Monoclinic Ta3Hf2ZrSb2 from first principles

Ta3Hf2ZrSb2 was built from Ta3Nb3Sb2 (Pmm2; itself made from Nb3Sb by substitution) by replacing Nb by Mn, then replacing 66.7% of the Mn by Hf in an ordered pattern, then replacing Mn by Zr.

Method
We optimised the atoms and lattice with plane-wave PBE, keeping the symmetry. For comparison we relaxed it with the machine-learned potential SevenNet-0.

Computing times, on virtual CPUs of a shared Intel Xeon (Granite Rapids) server
Method | k-points | One run
PBE | 7×7×7 | 3.4 min on 2 CPUs
SevenNet-0 | n/a | under 1 s on 1 CPU
One run is the wall time to compute the 8-atom cell from scratch, at fixed geometry with those k-points, plus any analysis of its bands, orbitals and charges, which differs between methods.

The density of states is a broadened average over interpolated bands, and can be 20% or more from the value at the Fermi level itself.

Structure
The crystal is monoclinic (Pm). Its primitive cell in fractional coordinates:
a, b, c = 5.427, 5.431, 5.461 Å; α, β, γ = 90°, 91.73°, 90°
Hf 0.2502 0 0.5097
Hf 0.9913 0.5 0.2491
Zr 0.7495 0 0.4995
Sb 0.995 0 0.002
Sb 0.5037 0.5 0.4978
Ta 0.0208 0.5 0.7522
Ta 0.4948 0.2528 0.9948
Ta 0.4948 0.7472 0.9948

Properties
Property | PBE | SevenNet-0
Formation energy (eV/atom) | −0.141 | −0.190
Volume per atom (Å³) | 20.11 | 19.98
Bulk modulus (GPa) | n/a | 145
Density of states at E_F (states/eV per atom) | 1.09 | n/a

It has no band gap in PBE, and the states at the Fermi level are mainly Ta d and Hf d.

Stability
At 0 K, SevenNet-0 finds no imaginary vibration in a supercell of 64 atoms.